Relaxed structures: RbNiC2N2Cl

One point defect at a time was put into RbNiC2N2Cl: Cl-on-N antisite; C-on-Cl antisite. The perfect cell has 28 atoms. Its lattice was held, and the atoms relaxed.

RbNiC2N2Cl (I4/mmm), spin-polarized, relaxed in r2SCAN:
{"group": "I4/mmm", "cell": {"a": 7.054, "c": 10.949}, "sites": [["C", "8h", 0.1828, 0.1828, 0], ["Cl", "4e", 0, 0, 0.2743], ["N", "8h", 0.2009, 0.2009, 0.5], ["Ni", "2a", 0, 0, 0], ["Ni", "2b", 0, 0, 0.5], ["Rb", "4d", 0, 0.5, 0.25]]}

RbNiC2N2Cl (I4/mmm), spin-polarized, relaxed in PBEsol:
{"group": "I4/mmm", "cell": {"a": 6.99, "c": 10.758}, "sites": [["C", "8h", 0.1833, 0.1833, 0], ["Cl", "4e", 0, 0, 0.2721], ["N", "8h", 0.1985, 0.1985, 0.5], ["Ni", "2a", 0, 0, 0], ["Ni", "2b", 0, 0, 0.5], ["Rb", "4d", 0, 0.5, 0.25]]}

RbNiC2N2Cl (I4/mmm), spin-polarized, relaxed in r2SCAN+rVV10:
{"group": "I4/mmm", "cell": {"a": 7.033, "c": 10.734}, "sites": [["C", "8h", 0.1829, 0.1829, 0], ["Cl", "4e", 0, 0, 0.2717], ["N", "8h", 0.2005, 0.2005, 0.5], ["Ni", "2a", 0, 0, 0], ["Ni", "2b", 0, 0, 0.5], ["Rb", "4d", 0, 0.5, 0.25]]}

RbNiC2N2Cl (I4/mmm), spin-polarized, relaxed in HSE06:
{"group": "I4/mmm", "cell": {"a": 7.104, "c": 11.305}, "sites": [["C", "8h", 0.183, 0.183, 0], ["Cl", "4e", 0, 0, 0.2794], ["N", "8h", 0.2021, 0.2021, 0.5], ["Ni", "2a", 0, 0, 0], ["Ni", "2b", 0, 0, 0.5], ["Rb", "4d", 0, 0.5, 0.25]]}

A neutral Cl-on-N antisite in RbNiC2N2Cl (I4/mmm), 28-atom cell, spin-polarized, relaxed in r2SCAN:
28
Lattice="0 7.0537 0 7.0537 0 0 0 0 -10.9491" pbc="T T T"
Cl 3.557 3.557 -8.321
Rb 6.936 3.53 -8.008
Rb 3.53 6.936 -8.008
Cl 7.006 7.006 -7.912
N 1.375 1.375 -5.475
N 5.59 1.373 -5.475
C 2.195 2.195 -5.475
C 4.768 2.193 -5.475
Ni 3.482 3.482 -5.475
C 2.193 4.768 -5.475
C 4.77 4.77 -5.475
N 1.373 5.59 -5.475
N 5.592 5.592 -5.475
Ni 7.012 7.012 -5.475
Cl 7.006 7.006 -3.037
Rb 6.936 3.53 -2.941
Rb 3.53 6.936 -2.941
Cl 3.557 3.557 -2.628
Ni 0 0 0
C 1.171 1.171 0
C 5.803 1.352 0
N 5.061 2.247 0
Cl 2.271 2.271 0
Ni 3.72 3.72 0
N 5.008 5.008 0
N 2.247 5.061 0
C 1.352 5.803 0
C 5.819 5.819 0

A neutral Cl-on-N antisite in RbNiC2N2Cl (I4/mmm), 28-atom cell, spin-polarized, relaxed in PBEsol (doubtful):
28
Lattice="0 6.9897 0 6.9897 0 0 0 0 -10.7579" pbc="T T T"
Cl 3.503 3.503 -8.169
Cl 0.004 0.004 -7.835
Rb 6.868 3.524 -7.837
Rb 3.524 6.868 -7.837
N 1.365 1.365 -5.379
N 5.577 1.36 -5.379
C 2.192 2.192 -5.379
C 4.749 2.187 -5.379
Ni 3.472 3.472 -5.379
C 2.187 4.749 -5.379
C 4.753 4.753 -5.379
N 1.36 5.577 -5.379
N 5.581 5.581 -5.379
Ni 6.969 6.969 -5.379
Cl 0.004 0.004 -2.923
Rb 6.868 3.524 -2.921
Rb 3.524 6.868 -2.921
Cl 3.503 3.503 -2.589
C 1.133 1.133 0
C 5.715 1.317 0
Cl 2.229 2.229 0
N 4.959 2.211 0
Ni 3.653 3.653 0
N 4.923 4.923 0
N 2.211 4.959 0
C 1.317 5.715 0
C 5.737 5.737 0
Ni 6.966 6.966 0

A neutral Cl-on-N antisite in RbNiC2N2Cl (I4/mmm), 28-atom cell, spin-polarized, relaxed in r2SCAN+rVV10:
28
Lattice="0 7.0333 0 7.0333 0 0 0 0 -10.7341" pbc="T T T"
Cl 3.55 3.55 -8.155
Rb 6.925 3.525 -7.87
Rb 3.525 6.925 -7.87
Cl 6.984 6.984 -7.785
N 1.366 1.366 -5.367
N 5.576 1.365 -5.367
C 2.187 2.187 -5.367
C 4.754 2.185 -5.367
Ni 3.47 3.47 -5.367
C 2.185 4.754 -5.367
C 4.756 4.756 -5.367
N 1.365 5.576 -5.367
N 5.577 5.577 -5.367
Ni 6.99 6.99 -5.367
Rb 6.925 3.525 -2.864
Rb 3.525 6.925 -2.864
Cl 6.984 6.984 -2.949
Cl 3.55 3.55 -2.579
C 1.165 1.165 0
C 5.784 1.346 0
N 5.044 2.243 0
Cl 2.264 2.264 0
Ni 3.707 3.707 0
N 2.243 5.044 0
N 4.99 4.99 0
C 1.346 5.784 0
C 5.8 5.8 0
Ni 7.03 7.03 0

A neutral Cl-on-N antisite in RbNiC2N2Cl (I4/mmm), 28-atom cell, spin-polarized, relaxed in HSE06:
28
Lattice="0 7.1038 0 7.1038 0 0 0 0 -11.3052" pbc="T T T"
Cl 3.554 3.554 -8.552
Rb 6.897 3.52 -8.218
Rb 3.52 6.897 -8.218
Cl 7.021 7.021 -8.119
N 1.353 1.353 -5.653
N 5.584 1.351 -5.653
C 2.17 2.17 -5.653
C 4.765 2.166 -5.653
Ni 3.468 3.468 -5.653
C 2.166 4.765 -5.653
C 4.768 4.768 -5.653
N 1.351 5.584 -5.653
N 5.585 5.585 -5.653
Ni 7.025 7.025 -5.653
Cl 7.021 7.021 -3.186
Rb 6.897 3.52 -3.087
Rb 3.52 6.897 -3.087
Cl 3.554 3.554 -2.753
Ni 0.08 0.08 0
C 1.265 1.265 0
C 5.922 1.431 0
N 5.178 2.315 0
Cl 2.353 2.353 0
Ni 3.831 3.831 0
N 5.131 5.131 0
N 2.315 5.178 0
C 1.431 5.922 0
C 5.938 5.938 0

A neutral C-on-Cl antisite in RbNiC2N2Cl (I4/mmm), 28-atom cell, spin-polarized, relaxed in r2SCAN:
{"group": "P4mm", "cell": {"a": 7.054, "c": 10.949}, "sites": [["C", "1a", 0, 0, 0.7604], ["C", "4d", 0.182, 0.182, 0.9668], ["C", "4d", 0.3158, 0.3158, 0.5157], ["Cl", "1a", 0, 0, 0.2392], ["Cl", "1b", 0.5, 0.5, 0.2163], ["Cl", "1b", 0.5, 0.5, 0.7708], ["N", "4d", 0.201, 0.201, 0.5356], ["N", "4d", 0.2965, 0.2965, 0.9853], ["Ni", "1a", 0, 0, 0.6123], ["Ni", "1a", 0, 0, 0.9337], ["Ni", "1b", 0.5, 0.5, 0.5052], ["Ni", "1b", 0.5, 0.5, 0.9933], ["Rb", "2c", 0, 0.5, 0.2476], ["Rb", "2c", 0, 0.5, 0.7298]]}

A neutral C-on-Cl antisite in RbNiC2N2Cl (I4/mmm), 28-atom cell, spin-polarized, relaxed in PBEsol:
{"group": "P4mm", "cell": {"a": 6.99, "c": 10.758}, "sites": [["C", "1a", 0, 0, 0.7614], ["C", "4d", 0.1827, 0.1827, 0.9687], ["C", "4d", 0.3158, 0.3158, 0.5157], ["Cl", "1a", 0, 0, 0.2368], ["Cl", "1b", 0.5, 0.5, 0.2211], ["Cl", "1b", 0.5, 0.5, 0.7687], ["N", "4d", 0.1987, 0.1987, 0.5339], ["N", "4d", 0.2995, 0.2995, 0.9863], ["Ni", "1a", 0, 0, 0.6099], ["Ni", "1a", 0, 0, 0.9341], ["Ni", "1b", 0.5, 0.5, 0.5057], ["Ni", "1b", 0.5, 0.5, 0.9934], ["Rb", "2c", 0, 0.5, 0.2468], ["Rb", "2c", 0, 0.5, 0.7284]]}

A neutral C-on-Cl antisite in RbNiC2N2Cl (I4/mmm), 28-atom cell, spin-polarized, relaxed in r2SCAN+rVV10:
{"group": "P4mm", "cell": {"a": 7.033, "c": 10.734}, "sites": [["C", "1a", 0, 0, 0.7598], ["C", "4d", 0.1822, 0.1822, 0.9696], ["C", "4d", 0.3156, 0.3156, 0.5108], ["Cl", "1a", 0, 0, 0.2427], ["Cl", "1b", 0.5, 0.5, 0.2222], ["Cl", "1b", 0.5, 0.5, 0.7696], ["N", "4d", 0.2005, 0.2005, 0.5312], ["N", "4d", 0.2971, 0.2971, 0.9882], ["Ni", "1a", 0, 0, 0.6088], ["Ni", "1a", 0, 0, 0.936], ["Ni", "1b", 0.5, 0.5, 0.4985], ["Ni", "1b", 0.5, 0.5, 0.9956], ["Rb", "2c", 0, 0.5, 0.2534], ["Rb", "2c", 0, 0.5, 0.7305]]}
